Relaxed structures: Li3Bi

Biaxial strain was applied to Li3Bi in the (001) plane. Positive strain is tensile. The atoms and the rest of the lattice relaxed, so that the only stress is the imposed one.

Li3Bi (Fm-3m), -1.2% biaxial strain in the (001) plane, relaxed in PBEsol (VASP):
{"group": "I4/mmm", "cell": {"a": 4.642, "c": 6.739}, "sites": [["Bi", "2a", 0, 0, 0], ["Li", "2b", 0, 0, 0.5], ["Li", "4d", 0, 0.5, 0.25]]}

Li3Bi (Fm-3m), +1.2% biaxial strain in the (001) plane, relaxed in PBEsol (VASP):
{"group": "I4/mmm", "cell": {"a": 4.755, "c": 6.556}, "sites": [["Bi", "2a", 0, 0, 0], ["Li", "2b", 0, 0, 0.5], ["Li", "4d", 0, 0.5, 0.25]]}

Li3Bi (Fm-3m), +2.4% biaxial strain in the (001) plane, relaxed in PBEsol (VASP):
{"group": "I4/mmm", "cell": {"a": 4.811, "c": 6.473}, "sites": [["Bi", "2a", 0, 0, 0], ["Li", "2b", 0, 0, 0.5], ["Li", "4d", 0, 0.5, 0.25]]}

Li3Bi (Fm-3m), +2.4% biaxial strain in the (001) plane, other dimensions held, relaxed in PBEsol (VASP):
{"group": "I4/mmm", "cell": {"a": 4.811, "c": 6.645}, "sites": [["Bi", "2a", 0, 0, 0], ["Li", "2b", 0, 0, 0.5], ["Li", "4d", 0, 0.5, 0.25]]}
